Relaxed structures: Mg2In3MnS8

Hydrostatic pressure was applied to Mg2In3MnS8. The atoms and the lattice relaxed at each pressure.

Mg2In3MnS8 (R-3m), spin-polarized, relaxed in r2SCAN (VASP):
{"group": "R-3m", "cell": {"a": 7.582, "c": 18.326}, "sites": [["In", "9d", 0, 0.5, 0.5], ["Mg", "6c", 0, 0, 0.376], ["Mn", "3a", 0, 0, 0], ["S", "6c", 0, 0, 0.2431], ["S", "18h", 0.0262, 0.5131, 0.7481]]}

Mg2In3MnS8 (R-3m), spin-polarized, relaxed in PBEsol (VASP):
{"group": "R-3m", "cell": {"a": 7.538, "c": 18.176}, "sites": [["In", "9d", 0, 0.5, 0.5], ["Mg", "6c", 0, 0, 0.377], ["Mn", "3a", 0, 0, 0], ["S", "6c", 0, 0, 0.2431], ["S", "18h", 0.0302, 0.5151, 0.7466]]}

Mg2In3MnS8 (R-3m), at 0.5 GPa, spin-polarized, relaxed in r2SCAN (VASP):
{"group": "R-3m", "cell": {"a": 7.566, "c": 18.283}, "sites": [["In", "9d", 0, 0.5, 0.5], ["Mg", "6c", 0, 0, 0.3761], ["Mn", "3a", 0, 0, 0], ["S", "6c", 0, 0, 0.2432], ["S", "18h", 0.026, 0.513, 0.748]]}

Mg2In3MnS8 (R-3m), at 0.5 GPa, spin-polarized, relaxed in PBEsol (VASP):
{"group": "R-3m", "cell": {"a": 7.522, "c": 18.131}, "sites": [["In", "9d", 0, 0.5, 0.5], ["Mg", "6c", 0, 0, 0.3772], ["Mn", "3a", 0, 0, 0], ["S", "6c", 0, 0, 0.2433], ["S", "18h", 0.03, 0.515, 0.7466]]}

Mg2In3MnS8 (R-3m), at 1 GPa, spin-polarized, relaxed in r2SCAN (VASP):
{"group": "R-3m", "cell": {"a": 7.55, "c": 18.238}, "sites": [["In", "9d", 0, 0.5, 0.5], ["Mg", "6c", 0, 0, 0.3762], ["Mn", "3a", 0, 0, 0], ["S", "6c", 0, 0, 0.2433], ["S", "18h", 0.0258, 0.5129, 0.748]]}

Mg2In3MnS8 (R-3m), at 1 GPa, spin-polarized, relaxed in PBEsol (VASP):
{"group": "R-3m", "cell": {"a": 7.507, "c": 18.089}, "sites": [["In", "9d", 0, 0.5, 0.5], ["Mg", "6c", 0, 0, 0.3773], ["Mn", "3a", 0, 0, 0], ["S", "6c", 0, 0, 0.2434], ["S", "18h", 0.0298, 0.5149, 0.7465]]}

Mg2In3MnS8 (R-3m), at 1.5 GPa, spin-polarized, relaxed in r2SCAN (VASP):
{"group": "R-3m", "cell": {"a": 7.535, "c": 18.195}, "sites": [["In", "9d", 0, 0.5, 0.5], ["Mg", "6c", 0, 0, 0.3763], ["Mn", "3a", 0, 0, 0], ["S", "6c", 0, 0, 0.2435], ["S", "18h", 0.0257, 0.5128, 0.7479]]}

Mg2In3MnS8 (R-3m), at 1.5 GPa, spin-polarized, relaxed in PBEsol (VASP):
{"group": "R-3m", "cell": {"a": 7.49, "c": 18.041}, "sites": [["In", "9d", 0, 0.5, 0.5], ["Mg", "6c", 0, 0, 0.3775], ["Mn", "3a", 0, 0, 0], ["S", "6c", 0, 0, 0.2436], ["S", "18h", 0.0296, 0.5148, 0.7464]]}
